Tetragonal Al2TeO6 from first principles

Al2TeO6 was modelled from Cr2TeO6 (P42/mnm) by replacing Cr by Al.

Method
PBE: plane-wave DFT (VASP), gave the structure
MACE-MPA-0: machine-learned potential, relaxed for itself

Computing times, on virtual CPUs of a shared server
Method | k-points | One run
PBE (VASP) | 7×7×4 | 2.1 min on 4 CPUs
MACE-MPA-0 | n/a | under 1 s on 1 CPU
One run is the wall time to compute the 18-atom cell from scratch, at fixed geometry with those k-points, plus any analysis of its bands, orbitals and charges, which differs between methods.

Spin-orbit coupling is left out of the properties listed below, though the crystal holds Te.

Structure
The crystal is tetragonal (P42/mnm). Its primitive cell in extended XYZ format, in Å:
18
Lattice="-4.5076 0 0 0 -4.5076 0 0 0 8.821" pbc="T T T"
O -3.119 -1.388 0
O -0.866 -0.866 4.41
O -3.642 -3.642 4.41
O -1.388 -3.119 0
O -1.371 -3.137 5.899
O -3.137 -1.371 5.899
O -1.371 -3.137 2.922
O -0.883 -0.883 1.488
O -3.624 -3.624 1.488
O -3.624 -3.624 7.333
O -3.137 -1.371 2.922
O -0.883 -0.883 7.333
Al 0 0 2.954
Al -2.254 -2.254 1.456
Al -2.254 -2.254 7.365
Al 0 0 5.867
Te 0 0 0
Te -2.254 -2.254 4.41

Al has 6 O at 1.90 to 1.94 Å; Te has 6 O at 1.94 to 1.96 Å.

Properties
Band gap (eV): PBE gives 1.85
Formation energy (eV/atom): PBE gives −2.153
Volume per atom (Å³): PBE gives 9.96, MACE-MPA-0 gives 9.94
Bulk modulus (GPa): MACE-MPA-0 gives 205
Harmonic-mean electron mass (m_e): PBE gives 0.379
Harmonic-mean hole mass (m_e): PBE gives 1.31

In PBE the gap is direct; the valence edge is mainly O p; the conduction edge is mainly O p, Te s and O s.

Stability
At 0 K, MACE-MPA-0 finds no imaginary vibration in a supercell of 72 atoms.